Relaxed structures: Ta4Mo

The outermost plane of Ta on both faces of a (100) film of Ta4Mo was replaced by Ni, Zr or Nb. The film has 15 atoms in its cell. They relaxed, at the in-plane lattice that an earlier step gave it.

A (100) film of Ta4Mo, about 11 Å thick ({210} on the underlying cubic axes), relaxed in PBEsol:
15
Lattice="7.2978 0 0 0 3.2196 0 0 0 23.3352" pbc="T T F"
Ta 6.659 1.61 6.767
Ta 1.501 0 7.368
Mo 3.538 1.61 8.102
Ta 5.768 0 8.711
Ta 0.667 1.61 9.536
Ta 2.931 0 10.158
Ta 5.159 1.61 10.99
Mo 0 0 11.668
Ta 2.139 1.61 12.345
Ta 4.367 0 13.177
Ta 6.63 1.61 13.799
Ta 1.53 0 14.624
Mo 3.76 1.61 15.233
Ta 5.797 0 15.968
Ta 0.639 1.61 16.569

A (100) film of Ta4Mo, about 11 Å thick ({210} on the underlying cubic axes), with Ni for the outermost Ta, relaxed in PBEsol:
15
Lattice="7.2978 0 0 0 3.2196 0 0 0 22.8022" pbc="T T F"
Ni 6.829 1.61 6.776
Ta 1.541 0 7.188
Mo 3.592 1.61 7.821
Ta 5.724 0 8.38
Ta 0.695 1.61 9.293
Ta 2.96 0 9.907
Ta 5.156 1.61 10.688
Mo 0 0 11.401
Ta 2.142 1.61 12.114
Ta 4.337 0 12.895
Ta 6.603 1.61 13.509
Ta 1.574 0 14.422
Mo 3.705 1.61 14.981
Ta 5.757 0 15.615
Ni 0.469 1.61 16.026

A (100) film of Ta4Mo, about 11 Å thick ({210} on the underlying cubic axes), with Zr for the outermost Ta, relaxed in PBEsol:
15
Lattice="7.2978 0 0 0 3.2196 0 0 0 22.8022" pbc="T T F"
Zr 6.649 1.61 6.3
Ta 1.609 0 7.095
Mo 3.587 1.61 7.844
Ta 5.776 0 8.441
Ta 0.688 1.61 9.241
Ta 2.94 0 9.914
Ta 5.172 1.61 10.712
Mo 0 0 11.401
Ta 2.125 1.61 12.09
Ta 4.358 0 12.889
Ta 6.61 1.61 13.562
Ta 1.521 0 14.362
Mo 3.711 1.61 14.958
Ta 5.688 0 15.707
Zr 0.649 1.61 16.502

A (100) film of Ta4Mo, about 11 Å thick ({210} on the underlying cubic axes), with Nb for the outermost Ta, relaxed in PBEsol:
15
Lattice="7.2978 0 0 0 3.2196 0 0 0 22.8022" pbc="T T F"
Nb 6.665 1.61 6.494
Ta 1.49 0 7.114
Mo 3.527 1.61 7.844
Ta 5.769 0 8.429
Ta 0.666 1.61 9.281
Ta 2.932 0 9.898
Ta 5.161 1.61 10.715
Mo 0 0 11.401
Ta 2.137 1.61 12.087
Ta 4.366 0 12.905
Ta 6.632 1.61 13.521
Ta 1.529 0 14.374
Mo 3.771 1.61 14.958
Ta 5.807 0 15.688
Nb 0.633 1.61 16.308
